Tetragonal Na2TeO4 from first principles

Na2TeO4 was built from Rb2TeO4 (I-42m) by replacing Rb by Na.

r2SCAN: meta-GGA DFT (our DFT code), gave the structure
HSE06: hybrid DFT (VASP), at the r2SCAN geometry
PBEsol: plane-wave DFT (VASP), relaxed for itself
SevenNet-0+D3(BJ): machine-learned potential, relaxed for itself

Computing times, on virtual CPUs of a shared AMD EPYC server
Method | k-points | One run
r2SCAN (our DFT code) | 5×5×5 | 25 s on 1 CPU
PBEsol (VASP) | 5×5×5 | not given
r2SCAN+D3(BJ)-ATM (our DFT code) | 5×5×5 | 34 s on 1 CPU
SCAN+rVV10 (VASP) | 5×5×5 | not given
HSE12s (our DFT code) | 3×3×3 | 24 s on 1 CPU
HSE06 (VASP) | 3×3×3 | not given
HSE06+BSE (VASP) | 5×5×5 | not given
SevenNet-0+D3(BJ) | n/a | under 1 s on 1 CPU
One run is the wall time to compute the 7-atom cell from scratch, at fixed geometry with those k-points, plus any analysis of its bands, orbitals and charges, which differs between methods. The time of a method with +BSE in its name includes its semilocal bands and screening, but not the run whose gap it borrows.

Spin-orbit coupling is left out of the properties listed below, though the crystal holds Te.

The crystal is tetragonal (I-42m). Its primitive cell in fractional coordinates:
a, b, c = 5.717, 5.717, 5.717 Å; α, β, γ = 119.79°, 119.79°, 90.37°
O 0.3128 0.3128 0.3711
O 0.6872 0.0583 0
O 0.9417 0.9417 0.6289
O 0.0583 0.6872 0
Na 0.75 0.25 0.5
Na 0.25 0.75 0.5
Te 0 0 0

Na has 4 O at 2.32 Å; Te has 4 O at 1.82 Å.

Band gap (eV): r2SCAN gives 3.47, HSE06 gives 4.67, PBEsol gives 2.72
Formation energy (eV/atom): r2SCAN gives −1.420, PBEsol gives −1.361, SevenNet-0+D3(BJ) gives −1.397
Volume per atom (Å³): r2SCAN gives 18.94, PBEsol gives 19.35, SevenNet-0+D3(BJ) gives 19.00
Mean static permittivity: r2SCAN gives 4.1, PBEsol gives 4.3
Bulk modulus (GPa): PBEsol gives 23, SevenNet-0+D3(BJ) gives 22
Harmonic-mean electron mass (m_e): r2SCAN gives 0.645, PBEsol gives 0.661
Mean electronic permittivity: r2SCAN gives 2.25, PBEsol gives 2.35

In r2SCAN the gap is indirect; the valence edge is mainly O p; the conduction edge is mainly Na s and O p. Excitons were added by the Bethe-Salpeter equation (HSE06+BSE, in VASP), on PBEsol bands moved rigidly to the gap of HSE06. In tests, such excitons' binding energies lay up to 35% above those of published calculations. The ions are held still. In a polar crystal their screening weakens the real binding, at times severalfold if it is well under 1 eV. HSE06's gap is often 1 to 3 eV too narrow in a wide-gap crystal, and about 1 eV in a thin film, which puts the excitons too low by as much, and an index up to 15% too high. In HSE06+BSE, the lowest direct exciton's binding energy is 2.94 eV and the lowest bright exciton's energy is 2.96 eV. The binding energy counts from the smallest direct gap, and that exciton is dark or weak.

At 0 K, r2SCAN finds no imaginary vibration at the zone centre.